Relaxed structures: CaPb2Br6

One point defect at a time was put into a sheet of CaPb2Br6: Br vacancy (next to 1 Ca and 2 Pb); Pb-on-Br antisite (next to 3 Pb); Pb vacancy. The perfect cell has 27 atoms. Its lattice was held, and the atoms relaxed.

A sheet of CaPb2Br6, relaxed in HSE06:
27
Lattice="2.4024 -12.9893 0 10.1301 8.5904 0 0 0 16.8785" pbc="T T F"
Br 6.605 -7.734 6.794
Br 10.155 -4.839 6.822
Br 5.804 -3.404 6.794
Br 9.354 -0.509 6.822
Br 5.003 0.925 6.794
Br 8.553 3.821 6.822
Br 3.188 -10.605 6.906
Br 2.387 -6.275 6.906
Br 1.586 -1.946 6.906
Ca 1.602 -8.66 8.439
Ca 0.801 -4.33 8.439
Pb 8.392 -2.926 8.419
Ca 0 0 8.439
Pb 7.591 1.404 8.419
Pb 6.79 5.734 8.419
Pb 5.742 -10.133 8.46
Pb 4.942 -5.803 8.46
Pb 4.141 -1.473 8.46
Br 10.946 -2.453 9.972
Br 10.145 1.876 9.972
Br 9.345 6.206 9.972
Br 3.979 -8.22 10.056
Br 7.53 -5.324 10.084
Br 3.178 -3.89 10.056
Br 6.729 -0.994 10.084
Br 2.378 0.44 10.056
Br 5.928 3.335 10.084

A sheet of CaPb2Br6, relaxed in PBEsol:
27
Lattice="2.3485 -12.698 0 9.9228 8.4015 0 0 0 16.8785" pbc="T T F"
Br 6.478 -7.557 6.76
Br 9.943 -4.727 6.806
Br 5.696 -3.324 6.76
Br 9.16 -0.495 6.806
Br 4.913 0.909 6.76
Br 8.377 3.738 6.806
Br 3.112 -10.368 6.891
Br 2.329 -6.135 6.891
Br 1.546 -1.903 6.891
Ca 1.566 -8.465 8.439
Ca 0.783 -4.233 8.439
Pb 8.208 -2.859 8.422
Ca 0 0 8.439
Pb 7.426 1.373 8.422
Pb 6.643 5.606 8.422
Pb 5.629 -9.903 8.456
Pb 4.846 -5.67 8.456
Pb 4.063 -1.437 8.456
Br 10.725 -2.394 9.987
Br 9.942 1.839 9.987
Br 9.159 6.072 9.987
Br 3.894 -8.035 10.072
Br 7.359 -5.205 10.118
Br 3.111 -3.802 10.072
Br 6.576 -0.973 10.118
Br 2.329 0.431 10.072
Br 5.793 3.26 10.118

A sheet of CaPb2Br6, relaxed in r2SCAN:
27
Lattice="2.3811 -12.874 0 10.0589 8.5176 0 0 0 16.8785" pbc="T T F"
Br 6.559 -7.663 6.763
Br 10.082 -4.792 6.8
Br 5.765 -3.372 6.763
Br 9.288 -0.501 6.8
Br 4.971 0.919 6.763
Br 8.495 3.79 6.8
Br 3.159 -10.511 6.889
Br 2.366 -6.22 6.889
Br 1.572 -1.928 6.889
Ca 1.587 -8.583 8.439
Ca 0.794 -4.291 8.439
Pb 8.324 -2.899 8.418
Ca 0 0 8.439
Pb 7.531 1.393 8.418
Pb 6.737 5.684 8.418
Pb 5.703 -10.041 8.461
Pb 4.909 -5.749 8.461
Pb 4.116 -1.458 8.461
Br 10.868 -2.428 9.989
Br 10.074 1.863 9.989
Br 9.281 6.155 9.989
Br 3.945 -8.147 10.078
Br 7.469 -5.276 10.116
Br 3.152 -3.855 10.078
Br 6.675 -0.985 10.116
Br 2.358 0.436 10.078
Br 5.881 3.307 10.116

A neutral Br vacancy (next to 1 Ca and 2 Pb) in a sheet of CaPb2Br6, 27-atom cell, spin-polarized, relaxed in HSE06:
26
Lattice="2.4024 -12.9893 0 10.1301 8.5904 0 0 0 16.8785" pbc="T T F"
Br 9.873 -4.891 6.72
Br 5.055 0.935 6.662
Br 9.414 -0.579 6.824
Br 8.584 3.907 6.824
Br 3.257 -10.683 6.872
Br 6.603 -7.726 6.937
Br 2.443 -6.265 6.947
Br 5.805 -3.412 6.937
Br 1.623 -1.848 6.872
Ca 12.281 -4.445 8.117
Pb 7.691 1.422 8.329
Ca 1.674 -8.7 8.43
Ca 0.854 -4.266 8.43
Pb 9.088 -7.297 8.478
Pb 8.279 -2.924 8.478
Pb 4.063 -1.14 8.549
Pb 3.386 2.517 8.549
Pb 4.939 -5.803 8.582
Br 11.057 -2.543 9.901
Br 10.177 1.882 9.922
Br 9.416 6.33 9.901
Br 4.018 -8.359 10.06
Br 3.165 -3.746 10.06
Br 6.708 -0.866 10.08
Br 5.954 3.207 10.08
Br 7.551 -5.32 10.191

A neutral Br vacancy (next to 1 Ca and 2 Pb) in a sheet of CaPb2Br6, 27-atom cell, spin-polarized, relaxed in PBEsol:
26
Lattice="2.3485 -12.698 0 9.9228 8.4015 0 0 0 16.8785" pbc="T T F"
Br 9.712 -4.77 6.714
Br 4.962 0.918 6.659
Br 3.178 -10.403 6.838
Br 1.595 -1.846 6.838
Br 9.21 -0.554 6.803
Br 8.402 3.811 6.803
Br 6.442 -7.591 6.923
Br 2.398 -6.123 6.927
Br 5.649 -3.305 6.923
Ca 12.081 -4.332 8.137
Pb 7.493 1.386 8.345
Ca 1.627 -8.491 8.422
Ca 0.831 -4.187 8.422
Pb 8.918 -7.13 8.472
Pb 8.127 -2.85 8.472
Pb 3.967 -1.148 8.548
Pb 3.294 2.491 8.548
Pb 4.846 -5.67 8.591
Br 10.828 -2.477 9.907
Br 9.977 1.845 9.937
Br 9.226 6.186 9.907
Br 3.926 -8.173 10.081
Br 3.092 -3.661 10.081
Br 6.559 -0.867 10.113
Br 5.815 3.156 10.113
Br 7.402 -5.197 10.209

A neutral Br vacancy (next to 1 Ca and 2 Pb) in a sheet of CaPb2Br6, 27-atom cell, spin-polarized, relaxed in r2SCAN:
26
Lattice="2.3811 -12.874 0 10.0589 8.5176 0 0 0 16.8785" pbc="T T F"
Br 9.824 -4.84 6.701
Br 5.021 0.929 6.657
Br 3.228 -10.566 6.847
Br 1.616 -1.853 6.847
Br 9.342 -0.563 6.801
Br 8.523 3.867 6.801
Br 6.545 -7.675 6.909
Br 2.425 -6.209 6.924
Br 5.748 -3.366 6.909
Ca 12.215 -4.398 8.123
Pb 7.616 1.409 8.336
Ca 1.654 -8.613 8.426
Ca 0.845 -4.239 8.426
Pb 9.025 -7.232 8.471
Pb 8.223 -2.892 8.471
Pb 4.911 -5.749 8.579
Pb 4.019 -1.141 8.565
Pb 3.345 2.503 8.565
Br 10.979 -2.513 9.913
Br 10.109 1.87 9.941
Br 9.354 6.273 9.913
Br 3.979 -8.276 10.086
Br 3.137 -3.722 10.086
Br 6.66 -0.871 10.113
Br 5.908 3.196 10.113
Br 7.499 -5.27 10.211

A neutral Pb-on-Br antisite (next to 3 Pb) in a sheet of CaPb2Br6, 27-atom cell, spin-polarized, relaxed in HSE06:
27
Lattice="2.4024 -12.9893 0 10.1301 8.5904 0 0 0 16.8785" pbc="T T F"
Pb 5.066 0.937 6.202
Br 6.983 -8.981 6.57
Br 5.711 -2.105 6.57
Br 2.208 -6.308 6.755
Br 9.422 -0.491 6.777
Br 8.623 3.828 6.777
Br 10.147 -4.84 6.852
Br 3.313 -10.684 7.166
Br 1.675 -1.827 7.166
Pb 4.759 -5.837 8.246
Pb 8.327 -2.794 8.301
Pb 6.777 5.588 8.301
Pb 7.545 1.395 8.424
Ca 1.605 -8.646 8.459
Ca 0.809 -4.341 8.459
Ca 12.43 -4.418 8.608
Pb 4.123 -1.052 8.837
Pb 3.474 2.457 8.837
Br 7.32 -5.363 9.762
Br 4.01 -7.917 9.945
Br 3.316 -4.162 9.945
Br 10.755 -2.408 9.973
Br 10.242 1.894 9.992
Br 9.182 6.095 9.973
Br 6.932 -0.909 10.208
Br 6.149 3.328 10.208
Br 2.022 0.374 10.544

A neutral Pb-on-Br antisite (next to 3 Pb) in a sheet of CaPb2Br6, 27-atom cell, spin-polarized, relaxed in PBEsol:
27
Lattice="2.3485 -12.698 0 9.9228 8.4015 0 0 0 16.8785" pbc="T T F"
Pb 4.933 0.912 6.241
Br 6.804 -8.735 6.585
Br 5.578 -2.108 6.585
Br 2.157 -6.167 6.737
Br 9.939 -4.728 6.825
Br 9.215 -0.451 6.763
Br 8.444 3.717 6.763
Br 3.256 -10.445 7.148
Br 1.653 -1.78 7.148
Pb 4.706 -5.696 8.179
Pb 8.135 -2.74 8.29
Pb 6.617 5.469 8.29
Ca 1.573 -8.452 8.449
Ca 0.794 -4.242 8.449
Pb 7.371 1.363 8.43
Ca 12.17 -4.315 8.598
Pb 4.042 -1.039 8.869
Pb 3.403 2.416 8.869
Br 7.17 -5.24 9.8
Br 3.952 -7.733 9.923
Br 3.273 -4.063 9.923
Br 10.536 -2.346 9.976
Br 10.039 1.857 10.001
Br 9 5.959 9.976
Br 6.791 -0.911 10.24
Br 6.016 3.28 10.24
Br 1.964 0.363 10.561

A neutral Pb-on-Br antisite (next to 3 Pb) in a sheet of CaPb2Br6, 27-atom cell, spin-polarized, relaxed in r2SCAN:
27
Lattice="2.3811 -12.874 0 10.0589 8.5176 0 0 0 16.8785" pbc="T T F"
Pb 5.008 0.926 6.201
Br 6.891 -8.838 6.581
Br 5.655 -2.156 6.581
Br 2.198 -6.251 6.737
Br 10.072 -4.794 6.828
Br 9.352 -0.478 6.763
Br 8.562 3.792 6.763
Br 3.284 -10.59 7.14
Br 1.66 -1.81 7.14
Pb 4.772 -5.775 8.191
Pb 8.256 -2.779 8.308
Pb 6.716 5.548 8.308
Pb 7.48 1.384 8.419
Ca 1.597 -8.568 8.453
Ca 0.808 -4.302 8.453
Ca 12.333 -4.376 8.602
Pb 4.091 -1.053 8.851
Pb 3.444 2.446 8.851
Br 7.269 -5.313 9.818
Br 4.005 -7.835 9.926
Br 3.318 -4.125 9.926
Br 10.685 -2.379 9.989
Br 10.171 1.881 10.005
Br 9.127 6.043 9.989
Br 6.877 -0.908 10.238
Br 6.098 3.307 10.238
Br 1.991 0.368 10.56

A neutral Pb vacancy in a sheet of CaPb2Br6, 27-atom cell, relaxed in HSE06:
26
Lattice="2.4024 -12.9893 0 10.1301 8.5904 0 0 0 16.8785" pbc="T T F"
Br 2.602 -6.225 6.837
Br 9.339 -0.644 6.817
Br 8.538 3.905 6.771
Br 3.104 -10.621 6.881
Br 6.297 -7.542 6.877
Br 10.103 -4.789 6.913
Br 5.649 -3.793 6.895
Br 1.607 -1.946 6.898
Br 5.014 0.979 6.875
Ca 1.671 -8.731 8.331
Ca 2.466 -12.91 8.383
Pb 4.927 -5.9 8.424
Ca 0.799 -4.312 8.383
Pb 7.467 1.437 8.449
Pb 8.487 -2.858 8.463
Pb 4.077 -1.149 8.502
Pb 6.812 5.593 8.468
Br 10.269 1.868 9.816
Br 3.379 -4.164 9.923
Br 9.319 6.186 9.918
Br 4.047 -7.888 9.975
Br 10.923 -2.417 10.021
Br 7.062 -5.45 10.072
Br 6.731 -0.914 10.123
Br 2.315 0.278 10.149
Br 6.246 3.382 10.2

A neutral Pb vacancy in a sheet of CaPb2Br6, 27-atom cell, relaxed in PBEsol:
26
Lattice="2.3485 -12.698 0 9.9228 8.4015 0 0 0 16.8785" pbc="T T F"
Br 2.515 -6.085 6.837
Br 9.125 -0.577 6.811
Br 4.942 0.98 6.844
Br 8.375 3.774 6.779
Br 3.042 -10.37 6.853
Br 6.219 -7.426 6.878
Br 9.89 -4.695 6.867
Br 5.56 -3.654 6.894
Br 1.577 -1.914 6.878
Ca 1.612 -8.549 8.34
Ca 2.409 -12.62 8.364
Pb 4.816 -5.784 8.428
Pb 8.269 -2.805 8.446
Ca 10.69 4.199 8.41
Pb 4.007 -1.128 8.489
Pb 7.326 1.415 8.488
Pb 6.643 5.489 8.452
Br 3.306 -4.023 9.944
Br 10.071 1.832 9.867
Br 9.135 6.077 9.93
Br 3.972 -7.794 9.98
Br 10.7 -2.374 10.014
Br 6.982 -5.313 10.07
Br 2.264 0.319 10.132
Br 6.575 -0.942 10.157
Br 6.038 3.327 10.214

A neutral Pb vacancy in a sheet of CaPb2Br6, 27-atom cell, relaxed in r2SCAN:
26
Lattice="2.3811 -12.874 0 10.0589 8.5176 0 0 0 16.8785" pbc="T T F"
Br 2.561 -6.176 6.83
Br 9.263 -0.605 6.803
Br 8.488 3.845 6.765
Br 3.098 -10.517 6.869
Br 6.273 -7.528 6.878
Br 10.033 -4.748 6.872
Br 5.629 -3.746 6.875
Br 1.592 -1.935 6.876
Br 4.979 1.023 6.862
Ca 1.646 -8.662 8.339
Ca 2.445 -12.795 8.374
Pb 4.888 -5.865 8.428
Pb 8.404 -2.836 8.446
Ca 10.845 4.25 8.398
Pb 4.057 -1.126 8.483
Pb 7.411 1.436 8.477
Pb 6.745 5.554 8.454
Br 3.354 -4.1 9.941
Br 10.202 1.857 9.859
Br 9.256 6.148 9.933
Br 4.025 -7.877 9.987
Br 10.844 -2.403 10.026
Br 7.048 -5.397 10.083
Br 2.307 0.308 10.144
Br 6.67 -0.932 10.151
Br 6.138 3.368 10.212
